Relaxed structures: B5H9

In B5H9, every B atom was replaced by Al, Ga or In. Each began in the structure of B5H9, and the atoms and the lattice relaxed within its symmetry.

B5H9 (I4mm), unstable to distortion according to a learned potential, relaxed in rev-vdW-DF2 (VASP) (doubtful):
{"group": "I4mm", "cell": {"a": 6.984, "c": 5.148}, "sites": [["B", "2a", 0, 0, 0.9655], ["B", "8d", 0, 0.1813, 0.1836], ["H", "2a", 0, 0, 0.7345], ["H", "8c", 0.1377, 0.1377, 0.3591], ["H", "8d", 0, 0.3503, 0.155]]}

B5H9 (I4mm), unstable to distortion according to a learned potential, relaxed in r2SCAN+D3(BJ) (VASP):
{"group": "I4mm", "cell": {"a": 6.965, "c": 5.141}, "sites": [["B", "2a", 0, 0, 0.965], ["B", "8d", 0, 0.1811, 0.1832], ["H", "2a", 0, 0, 0.7354], ["H", "8c", 0.1368, 0.1368, 0.3577], ["H", "8d", 0, 0.3495, 0.1568]]}

B5H9 (I4mm), unstable to distortion according to a learned potential, relaxed in optB88-vdW (SIESTA):
{"group": "I4mm", "cell": {"a": 6.925, "c": 5.083}, "sites": [["B", "2a", 0, 0, 0.9592], ["B", "8d", 0, 0.1872, 0.183], ["H", "2a", 0, 0, 0.7202], ["H", "8c", 0.1409, 0.1409, 0.3669], ["H", "8d", 0, 0.361, 0.1529]]}

Al5H9 (I4mm), unstable to distortion according to a learned potential, relaxed in r2SCAN+D3(BJ) (VASP):
{"group": "I4mm", "cell": {"a": 8.964, "c": 6.217}, "sites": [["Al", "2a", 0, 0, 0.8947], ["Al", "8d", 0, 0.2091, 0.1832], ["H", "2a", 0, 0, 0.6424], ["H", "8c", 0.1384, 0.1384, 0.3525], ["H", "8d", 0, 0.3835, 0.2028]]}

Ga5H9 (I4mm), unstable to distortion according to a learned potential, relaxed in rev-vdW-DF2 (VASP) (doubtful):
{"group": "I4mm", "cell": {"a": 8.673, "c": 6.11}, "sites": [["Ga", "2a", 0, 0, 0.9006], ["Ga", "8d", 0, 0.2133, 0.1769], ["H", "2a", 0, 0, 0.6505], ["H", "8c", 0.142, 0.142, 0.3611], ["H", "8d", 0, 0.3906, 0.1969]]}

Ga5H9 (I4mm), unstable to distortion according to a learned potential, relaxed in r2SCAN+D3(BJ) (VASP):
{"group": "I4mm", "cell": {"a": 8.615, "c": 6.044}, "sites": [["Ga", "2a", 0, 0, 0.9003], ["Ga", "8d", 0, 0.2126, 0.1782], ["H", "2a", 0, 0, 0.6498], ["H", "8c", 0.1419, 0.1419, 0.3613], ["H", "8d", 0, 0.3894, 0.1957]]}

In5H9 (I4mm), unstable to distortion according to a learned potential, relaxed in optB88-vdW (SIESTA):
{"group": "I4mm", "cell": {"a": 9.858, "c": 5.016}, "sites": [["H", "2a", 0, 0, 0.4805], ["H", "8c", 0.1722, 0.1722, 0.3776], ["H", "8d", 0, 0.4553, 0.2288], ["In", "2a", 0, 0, 0.8308], ["In", "8d", 0, 0.2442, 0.1885]]}
